Relaxed structures: MgCdZn3Te5

Films of MgCdZn3Te5 were cut with (010) or (100) faces. Each has the bulk's composition, and bare surfaces. Indices refer to the conventional cell of the ordered crystal (Imm2). On the tetragonal axes of the simpler crystal in which Mg and Zn aren't told apart, (010) is of the type {100} and (100) is of the type {100}. The in-plane lattice was held at the bulk's, and all atoms relaxed.

The (010) surface of MgCdZn3Te5 (Imm2), 8.8 Å film, relaxed in HSE06:
40
Lattice="4.4363 0 0 0 31.6294 0 0 0 19.5841" pbc="T T F"
Te 0 4.671 6.11
Te 0 24.035 6.217
Te 0 11.182 6.286
Te 0 17.189 6.253
Te 0 30.011 6.389
Cd 2.218 6.075 6.944
Zn 2.218 12.358 7.026
Zn 2.218 25.166 7.039
Mg 2.218 18.524 7.061
Zn 2.218 31.19 7.133
Mg 0 3.235 8.466
Zn 0 9.757 8.502
Zn 0 15.837 8.499
Cd 0 22.427 8.516
Zn 0 28.598 8.614
Te 2.218 8.238 8.682
Te 2.218 14.319 8.74
Te 2.218 1.553 8.818
Te 2.218 20.669 8.778
Te 2.218 27.073 8.818
Te 0 4.854 10.806
Te 0 11.258 10.766
Te 0 17.367 10.766
Te 0 30.134 10.844
Te 0 24.053 10.902
Zn 2.218 12.783 10.97
Zn 2.218 0.022 11.085
Cd 2.218 6.613 11.068
Mg 2.218 19.05 11.118
Zn 2.218 25.572 11.082
Mg 0 2.709 12.523
Zn 0 9.351 12.545
Zn 0 15.376 12.451
Cd 0 21.89 12.64
Zn 0 28.173 12.558
Te 2.218 14.196 13.195
Te 2.218 1.374 13.331
Te 2.218 26.997 13.298
Te 2.218 8.22 13.367
Te 2.218 20.486 13.474

The (010) surface of MgCdZn3Te5 (Imm2), 8.8 Å film, relaxed in PBEsol:
40
Lattice="4.3846 0 0 0 31.3284 0 0 0 19.5841" pbc="T T F"
Te 0 4.658 6.105
Te 0 23.815 6.231
Te 0 11.067 6.318
Te 0 16.973 6.264
Te 0 29.723 6.422
Cd 2.192 6.026 7.01
Zn 2.192 12.22 7.085
Zn 2.192 24.916 7.086
Mg 2.192 18.294 7.161
Zn 2.192 30.876 7.202
Mg 0 3.23 8.457
Zn 0 9.686 8.528
Zn 0 15.668 8.504
Cd 0 22.244 8.525
Zn 0 28.328 8.626
Te 2.192 8.19 8.708
Te 2.192 14.176 8.763
Te 2.192 20.502 8.8
Te 2.192 26.825 8.826
Te 2.192 1.533 8.856
Te 0 17.197 10.728
Te 0 4.838 10.784
Te 0 11.161 10.758
Te 0 29.84 10.821
Te 0 23.854 10.876
Zn 2.192 12.663 10.958
Zn 2.192 0.004 11.08
Cd 2.192 6.58 11.059
Mg 2.192 18.894 11.127
Zn 2.192 25.35 11.056
Mg 0 2.63 12.423
Zn 0 15.212 12.382
Zn 0 9.252 12.498
Zn 0 27.885 12.499
Cd 0 21.69 12.574
Te 2.192 14.058 13.162
Te 2.192 1.309 13.32
Te 2.192 26.731 13.266
Te 2.192 8.151 13.353
Te 2.192 20.323 13.479

The (010) surface of MgCdZn3Te5 (Imm2), 8.8 Å film, relaxed in r2SCAN:
40
Lattice="4.4193 0 0 0 31.5631 0 0 0 19.5841" pbc="T T F"
Te 0 4.661 6.109
Te 0 24.006 6.221
Te 0 11.167 6.297
Te 0 17.126 6.262
Te 0 29.936 6.402
Cd 2.21 6.061 6.971
Zn 2.21 12.326 7.051
Mg 2.21 18.471 7.076
Zn 2.21 25.113 7.063
Zn 2.21 31.099 7.159
Mg 0 3.226 8.467
Zn 0 9.758 8.51
Zn 0 15.797 8.51
Cd 0 22.405 8.526
Zn 0 28.54 8.625
Te 2.21 8.247 8.679
Te 2.21 14.285 8.745
Te 2.21 1.533 8.818
Te 2.21 20.631 8.779
Te 2.21 27.023 8.82
Te 0 4.85 10.805
Te 0 11.242 10.764
Te 0 17.315 10.766
Te 0 30.067 10.839
Te 0 24.028 10.905
Zn 2.21 12.759 10.959
Zn 2.21 0.015 11.075
Cd 2.21 6.623 11.058
Mg 2.21 19.008 11.117
Zn 2.21 25.54 11.074
Zn 0 15.317 12.425
Mg 0 2.689 12.509
Zn 0 9.331 12.521
Zn 0 28.107 12.533
Cd 0 21.843 12.614
Te 2.21 14.154 13.182
Te 2.21 1.345 13.322
Te 2.21 26.949 13.287
Te 2.21 8.225 13.363
Te 2.21 20.442 13.475
